Relaxed structures: MgSc2MoO6

In MgSc2MoO6, one Mg atom in 4 was replaced by Sb or Bi. All runs used one cell of 40 atoms, in which the atoms and the lattice relaxed.

MgSc2MoO6 (R3), spin-polarized, relaxed in r2SCAN:
{"group": "R3", "cell": {"a": 5.249, "c": 14.194}, "sites": [["Mg", "3a", 0, 0, 0.9971], ["Mo", "3a", 0, 0, 0.5031], ["O", "9b", 0.0065, 0.7083, 0.6], ["O", "9b", 0.0157, 0.3132, 0.1016], ["Sc", "3a", 0, 0, 0.207], ["Sc", "3a", 0, 0, 0.7105]]}

MgSc2MoO6 (R3), spin-polarized, relaxed in r2SCAN+D3(BJ)-ATM:
{"group": "R3", "cell": {"a": 5.239, "c": 14.151}, "sites": [["Mg", "3a", 0, 0, 0.9973], ["Mo", "3a", 0, 0, 0.503], ["O", "9b", 0.0071, 0.7083, 0.6001], ["O", "9b", 0.0159, 0.3129, 0.1014], ["Sc", "3a", 0, 0, 0.2072], ["Sc", "3a", 0, 0, 0.7107]]}

MgSc2MoO6 (R3), spin-polarized, relaxed in B3LYP:
{"group": "R3", "cell": {"a": 5.276, "c": 14.327}, "sites": [["Mg", "3a", 0, 0, 0.0039], ["Mo", "3a", 0, 0, 0.4967], ["O", "9b", 0.0338, 0.3524, 0.5645], ["O", "9b", 0.041, 0.6712, 0.0666], ["Sc", "3a", 0, 0, 0.2898], ["Sc", "3a", 0, 0, 0.7937]]}

MgSc2MoO6 (R3), spin-polarized, relaxed in HSE06:
{"group": "R3", "cell": {"a": 5.241, "c": 14.185}, "sites": [["Mg", "3a", 0, 0, 0.0035], ["Mo", "3a", 0, 0, 0.4967], ["O", "9b", 0.0351, 0.3527, 0.5646], ["O", "9b", 0.0424, 0.6718, 0.0667], ["Sc", "3a", 0, 0, 0.2896], ["Sc", "3a", 0, 0, 0.7936]]}

Sb substituting for Mg in MgSc2MoO6 (R3), 1 in 4, spin-polarized, relaxed in r2SCAN:
{"group": "R3", "cell": {"a": 10.627, "c": 14.179}, "sites": [["Mg", "9b", 0.0002, 0.5011, 0.0011], ["Mo", "3a", 0, 0, 0.5109], ["Mo", "9b", 0.0005, 0.4962, 0.5078], ["O", "9b", 0.0158, 0.1984, 0.9402], ["O", "9b", 0.0174, 0.3386, 0.4409], ["O", "9b", 0.021, 0.8394, 0.438], ["O", "9b", 0.0218, 0.686, 0.9378], ["O", "9b", 0.1512, 0.1501, 0.1043], ["O", "9b", 0.1524, 0.0057, 0.6075], ["O", "9b", 0.1592, 0.6732, 0.444], ["O", "9b", 0.1666, 0.4841, 0.9383], ["Sb", "3a", 0, 0, 0.9988], ["Sc", "3a", 0, 0, 0.2159], ["Sc", "3a", 0, 0, 0.7136], ["Sc", "9b", 0.0103, 0.5088, 0.2103], ["Sc", "9b", 0.1721, 0.3445, 0.048]]}

Sb substituting for Mg in MgSc2MoO6 (R3), 1 in 4, spin-polarized, relaxed in PBEsol:
{"group": "R3", "cell": {"a": 10.582, "c": 14.141}, "sites": [["Mg", "9b", 0.1658, 0.8321, 0.3338], ["Mo", "3a", 0, 0, 0.5112], ["Mo", "9b", 0.1643, 0.3337, 0.842], ["O", "9b", 0.0166, 0.2008, 0.9392], ["O", "9b", 0.0178, 0.3396, 0.4402], ["O", "9b", 0.0203, 0.8421, 0.4384], ["O", "9b", 0.0203, 0.6868, 0.9387], ["O", "9b", 0.1509, 0.0058, 0.606], ["O", "9b", 0.1549, 0.1535, 0.1077], ["O", "9b", 0.159, 0.6734, 0.4434], ["O", "9b", 0.1661, 0.4841, 0.9382], ["Sb", "3a", 0, 0, 0.998], ["Sc", "3a", 0, 0, 0.2158], ["Sc", "3a", 0, 0, 0.7143], ["Sc", "9b", 0.0094, 0.5076, 0.2092], ["Sc", "9b", 0.1709, 0.3444, 0.0479]]}

Sb substituting for Mg in MgSc2MoO6 (R3), 1 in 4, spin-polarized, relaxed in r2SCAN+D3(BJ)-ATM:
{"group": "R3", "cell": {"a": 10.609, "c": 14.131}, "sites": [["Mg", "9b", 0.0004, 0.5011, 0.4996], ["Mo", "3a", 0, 0, 0.0091], ["Mo", "9b", 0.0004, 0.4959, 0.006], ["O", "9b", 0.0158, 0.1988, 0.4386], ["O", "9b", 0.0178, 0.3386, 0.9392], ["O", "9b", 0.0212, 0.8397, 0.9362], ["O", "9b", 0.0219, 0.6858, 0.4362], ["O", "9b", 0.1511, 0.1499, 0.6023], ["O", "9b", 0.1527, 0.0061, 0.1059], ["O", "9b", 0.1591, 0.6734, 0.9423], ["O", "9b", 0.1663, 0.4842, 0.4366], ["Sb", "3a", 0, 0, 0.4969], ["Sc", "3a", 0, 0, 0.2122], ["Sc", "3a", 0, 0, 0.7143], ["Sc", "9b", 0.0105, 0.509, 0.7089], ["Sc", "9b", 0.1719, 0.3445, 0.5465]]}

Sb substituting for Mg in MgSc2MoO6 (R3), 1 in 4, spin-polarized, relaxed in B3LYP:
{"group": "R3", "cell": {"a": 10.696, "c": 14.356}, "sites": [["Mg", "9b", 0.0035, 0.5027, 0.9992], ["Mo", "3a", 0, 0, 0.5109], ["Mo", "9b", 0.1599, 0.3339, 0.8412], ["O", "9b", 0.0016, 0.8481, 0.1043], ["O", "9b", 0.0124, 0.2045, 0.9406], ["O", "9b", 0.0149, 0.3382, 0.4432], ["O", "9b", 0.0218, 0.8384, 0.4375], ["O", "9b", 0.0237, 0.6875, 0.9369], ["O", "9b", 0.1526, 0.0064, 0.609], ["O", "9b", 0.1572, 0.6686, 0.4467], ["O", "9b", 0.1698, 0.4846, 0.9371], ["Sb", "3a", 0, 0, 0.9959], ["Sc", "3a", 0, 0, 0.2113], ["Sc", "3a", 0, 0, 0.7128], ["Sc", "9b", 0.0113, 0.5097, 0.2109], ["Sc", "9b", 0.17, 0.8272, 0.0476]]}

Sb substituting for Mg in MgSc2MoO6 (R3), 1 in 4, spin-polarized, relaxed in HSE06:
{"group": "R3", "cell": {"a": 10.628, "c": 14.174}, "sites": [["Mg", "9b", 0.0034, 0.5024, 0.4983], ["Mo", "3a", 0, 0, 0.0095], ["Mo", "9b", 0.1593, 0.3344, 0.3396], ["O", "9b", 0.0129, 0.2069, 0.44], ["O", "9b", 0.0164, 0.3384, 0.9415], ["O", "9b", 0.0219, 0.8389, 0.9359], ["O", "9b", 0.0251, 0.6878, 0.435], ["O", "9b", 0.1512, 0.151, 0.6006], ["O", "9b", 0.1523, 0.0067, 0.1075], ["O", "9b", 0.1565, 0.6687, 0.9455], ["O", "9b", 0.1699, 0.4846, 0.4349], ["Sb", "3a", 0, 0, 0.4926], ["Sc", "3a", 0, 0, 0.2119], ["Sc", "3a", 0, 0, 0.7086], ["Sc", "9b", 0.0116, 0.5106, 0.7098], ["Sc", "9b", 0.1702, 0.8276, 0.5463]]}

Bi substituting for Mg in MgSc2MoO6 (R3), 1 in 4, spin-polarized, relaxed in r2SCAN:
40
Lattice="5.3174 -3.0593 4.7814 -0.0204 -6.1968 -4.7008 5.3488 3.0175 -4.7744" pbc="T T T"
Mo 2.639 -4.701 -6.975
Mo 7.952 -4.711 -6.993
Mo 5.344 -0.08 -7.033
Sc 5.2 -3.228 -6.523
O 6.373 -4.659 -5.572
O 3.367 -3.277 -5.602
O 5.874 -1.445 -5.649
Sc 2.638 -4.676 -4.122
Sc 5.202 -0.028 -4.073
Sc 7.995 -4.82 -4.03
O 4.249 -1.634 -3.258
O 4.496 1.681 -3.307
O 6.873 -6.276 -3.239
O 9.868 -4.831 -3.228
O 7.174 -0.142 -3.157
O 1.684 -6.243 -3.097
O 4.477 -4.707 -3.109
O 1.75 -3.057 -3.123
O 7.114 -3.044 -3.133
Mo 5.309 -3.154 -2.255
Sc 2.65 -1.452 -1.787
Sc 5.404 -6.271 -1.745
Sc 7.979 -1.598 -1.641
O 3.529 -6.568 -0.855
O 9.038 -3.12 -0.867
O 3.849 -2.916 -0.885
O 6.124 -1.743 -0.879
O 8.774 0.091 -0.893
O 3.518 0.17 -0.878
O 6.368 -7.823 -0.81
O 6.063 -4.529 -0.82
O 0.816 -1.739 -0.848
Bi 2.634 -4.643 -0.076
Mg 7.965 -4.639 0.012
Mg 10.632 -0.069 -0.025
Mg 5.34 -0.043 -0.028
Sc 5.4 -3.024 0.704
O 7.228 -3.257 1.488
O 4.479 -1.386 1.493
O 4.307 -4.662 1.632

Bi substituting for Mg in MgSc2MoO6 (R3), 1 in 4, spin-polarized, relaxed in PBEsol:
40
Lattice="5.2855 -3.042 4.7646 -0.0204 -6.1603 -4.6832 5.316 3.0003 -4.757" pbc="T T T"
Mo 5.264 -0.097 -6.99
Mo 2.623 -4.672 -6.925
Mo 7.942 -4.714 -6.95
Sc 5.209 -3.223 -6.502
O 6.377 -4.652 -5.567
O 3.355 -3.276 -5.597
O 5.832 -1.464 -5.613
Sc 5.173 -0.031 -4.063
Sc 7.947 -4.787 -4.021
Sc 2.622 -4.647 -4.048
O 4.423 1.667 -3.281
O 6.858 -6.276 -3.212
O 9.821 -4.767 -3.19
O 1.745 -2.99 -3.151
O 4.247 -1.653 -3.22
O 7.089 -0.142 -3.163
O 1.63 -6.223 -3.122
O 4.486 -4.711 -3.134
O 7.094 -3.062 -3.139
Mo 5.284 -3.088 -2.229
Sc 2.602 -1.472 -1.784
Sc 5.363 -6.193 -1.742
Sc 7.931 -1.59 -1.676
O 8.965 -3.114 -0.858
O 3.805 -2.878 -0.866
O 0.772 -1.757 -0.86
O 6.088 -1.711 -0.872
O 8.74 0.079 -0.887
O 3.475 0.172 -0.891
O 6.342 -7.761 -0.822
O 3.535 -6.523 -0.836
O 6.022 -4.456 -0.833
Bi 2.619 -4.616 -0.083
Mg 7.902 -4.639 0.026
Mg 10.598 -0.067 -0.013
Mg 5.291 -0.017 -0.016
Sc 5.364 -3.007 0.697
O 7.203 -3.196 1.498
O 4.413 -1.385 1.513
O 4.303 -4.599 1.608

Bi substituting for Mg in MgSc2MoO6 (R3), 1 in 4, spin-polarized, relaxed in r2SCAN+D3(BJ)-ATM:
40
Lattice="5.3085 -3.0547 4.765 -0.0205 -6.1862 -4.6837 5.3386 3.0125 -4.7571" pbc="T T T"
Mo 2.634 -4.692 -6.953
Mo 7.938 -4.704 -6.969
Mo 5.333 -0.081 -7.009
Sc 5.191 -3.225 -6.496
O 3.358 -3.268 -5.582
O 5.861 -1.445 -5.625
O 6.361 -4.653 -5.549
Sc 2.632 -4.668 -4.107
Sc 5.193 -0.03 -4.055
Sc 7.982 -4.812 -4.013
O 4.487 1.68 -3.298
O 6.858 -6.267 -3.229
O 9.852 -4.823 -3.216
O 4.238 -1.633 -3.248
O 1.678 -6.231 -3.086
O 4.468 -4.701 -3.097
O 1.748 -3.05 -3.112
O 7.103 -3.038 -3.123
O 7.16 -0.144 -3.147
Mo 5.3 -3.149 -2.248
Sc 2.646 -1.448 -1.778
Sc 5.396 -6.261 -1.734
Sc 7.966 -1.595 -1.633
O 9.021 -3.118 -0.863
O 3.843 -2.909 -0.879
O 6.112 -1.738 -0.878
O 8.763 0.09 -0.89
O 3.515 0.172 -0.876
O 6.355 -7.815 -0.807
O 3.524 -6.558 -0.849
O 6.054 -4.522 -0.814
O 0.815 -1.736 -0.842
Bi 2.629 -4.635 -0.081
Mg 7.95 -4.632 0.016
Mg 10.615 -0.072 -0.022
Mg 5.33 -0.043 -0.024
Sc 5.39 -3.019 0.705
O 7.217 -3.253 1.481
O 4.47 -1.381 1.486
O 4.298 -4.653 1.625

Bi substituting for Mg in MgSc2MoO6 (R3), 1 in 4, spin-polarized, relaxed in B3LYP:
40
Lattice="5.343 -3.0743 4.8402 -0.0208 -6.2276 -4.7585 5.3737 3.0323 -4.8323" pbc="T T T"
Mo 2.651 -4.724 -7.054
Mo 7.983 -4.728 -7.076
Mo 5.375 -0.079 -7.116
Sc 5.224 -3.237 -6.614
O 3.396 -3.297 -5.662
O 5.91 -1.45 -5.727
O 6.396 -4.681 -5.647
Sc 2.649 -4.699 -4.182
Sc 8.025 -4.848 -4.087
Sc 5.227 -0.02 -4.129
O 6.905 -6.297 -3.271
O 9.897 -4.853 -3.258
O 4.279 -1.629 -3.289
O 4.526 1.685 -3.34
O 1.747 -3.088 -3.152
O 7.14 -3.063 -3.162
O 7.208 -0.135 -3.186
O 1.712 -6.273 -3.125
O 4.487 -4.711 -3.137
Mo 5.332 -3.178 -2.28
Sc 5.423 -6.308 -1.778
Sc 2.67 -1.462 -1.82
Sc 8.018 -1.606 -1.661
O 3.538 -6.595 -0.875
O 9.089 -3.124 -0.871
O 3.866 -2.939 -0.905
O 6.161 -1.765 -0.885
O 0.825 -1.744 -0.864
O 8.802 0.091 -0.9
O 3.524 0.162 -0.881
O 6.395 -7.848 -0.811
O 6.093 -4.558 -0.838
Bi 2.647 -4.665 -0.053
Mg 8.012 -4.653 -0.008
Mg 5.368 -0.057 -0.048
Mg 10.671 -0.066 -0.045
Sc 5.433 -3.043 0.707
O 7.254 -3.278 1.514
O 4.508 -1.408 1.52
O 4.336 -4.69 1.66
